Relaxed structures: CuAlTe2

In CuAlTe2 at 0.5 GPa, every Te atom was replaced by S or Se. Each began in the structure of CuAlTe2, and the atoms and the lattice relaxed at 0.5 GPa within its symmetry.

CuAlTe2 (Pm), at 0.5 GPa, relaxed in rVV10 (our DFT code):
{"group": "Pm", "cell": {"a": 4.17, "b": 4.149, "c": 6.131, "beta": 91.58}, "sites": [["Al", "1b", 0.5618, 0.5, 0.0019], ["Cu", "1a", 0.9809, 0, 0.9977], ["Te", "1a", 0.5071, 0, 0.2811], ["Te", "1b", 0.0609, 0.5, 0.7217]]}

CuAlTe2 (Pm), at 0.5 GPa, relaxed in LDA (GPAW):
{"group": "Pm", "cell": {"a": 4.015, "b": 4.01, "c": 5.966, "beta": 90.71}, "sites": [["Al", "1b", 0.545, 0.5, 0.0008], ["Cu", "1a", 0.0054, 0, 0.0002], ["Te", "1a", 0.5154, 0, 0.2851], ["Te", "1b", 0.0448, 0.5, 0.7163]]}

CuAlTe2 (Pm), at 0.5 GPa, relaxed in r2SCAN+D3(BJ) (our DFT code):
{"group": "Pm", "cell": {"a": 4.074, "b": 4.068, "c": 6.183, "beta": 90.85}, "sites": [["Al", "1b", 0.5455, 0.5, 0.0009], ["Cu", "1a", 0.0025, 0, 0.9998], ["Te", "1a", 0.5177, 0, 0.2748], ["Te", "1b", 0.0449, 0.5, 0.7268]]}

CuAlS2 (Pm), at 0.5 GPa, relaxed in rVV10 (our DFT code):
{"group": "Pm", "cell": {"a": 3.818, "b": 3.818, "c": 5.145, "beta": 90.01}, "sites": [["Al", "1b", 0.5278, 0.5, 0.0006], ["Cu", "1a", 0.0273, 0, 0.0006], ["S", "1a", 0.5276, 0, 0.2701], ["S", "1b", 0.0279, 0.5, 0.7311]]}

CuAlS2 (started in Pm), at 0.5 GPa, relaxed in r2SCAN+D3(BJ) (our DFT code):
{"group": "P-4m2", "cell": {"a": 3.766, "c": 5.095}, "sites": [["Al", "1b", 0.5, 0.5, 0], ["Cu", "1a", 0, 0, 0], ["S", "2g", 0, 0.5, 0.7336]]}

CuAlS2 (started in Pm), at 0.5 GPa, relaxed in HSE06+D3(BJ) (VASP):
{"group": "P-4m2", "cell": {"a": 3.764, "c": 4.799}, "sites": [["Al", "1b", 0.5, 0.5, 0], ["Cu", "1a", 0, 0, 0], ["S", "2g", 0, 0.5, 0.7207]]}

CuAlSe2 (Pm), at 0.5 GPa, relaxed in rVV10 (our DFT code):
{"group": "Pm", "cell": {"a": 3.916, "b": 3.916, "c": 5.607, "beta": 90.07}, "sites": [["Al", "1b", 0.5288, 0.5, 0.0006], ["Cu", "1a", 0.0255, 0, 0.0006], ["Se", "1a", 0.5269, 0, 0.278], ["Se", "1b", 0.0294, 0.5, 0.7232]]}

CuAlSe2 (started in Pm), at 0.5 GPa, relaxed in LDA (GPAW):
{"group": "P-4m2", "cell": {"a": 3.81, "c": 5.43}, "sites": [["Al", "1b", 0.5, 0.5, 0], ["Cu", "1a", 0, 0, 0], ["Se", "2g", 0, 0.5, 0.7193]]}

CuAlSe2 (started in Pm), at 0.5 GPa, relaxed in r2SCAN+D3(BJ) (our DFT code):
{"group": "P-4m2", "cell": {"a": 3.855, "c": 5.571}, "sites": [["Al", "1b", 0.5, 0.5, 0], ["Cu", "1a", 0, 0, 0], ["Se", "2g", 0, 0.5, 0.7282]]}

CuAlSe2 (Pm), at 0.5 GPa, relaxed in HSE06+D3(BJ) (VASP):
{"group": "Pm", "cell": {"a": 3.848, "b": 3.848, "c": 5.302, "beta": 90.01}, "sites": [["Al", "1b", 0.5275, 0.5, 0.9994], ["Cu", "1a", 0.028, 0, 0.9994], ["Se", "1a", 0.5277, 0, 0.716], ["Se", "1b", 0.0274, 0.5, 0.2828]]}
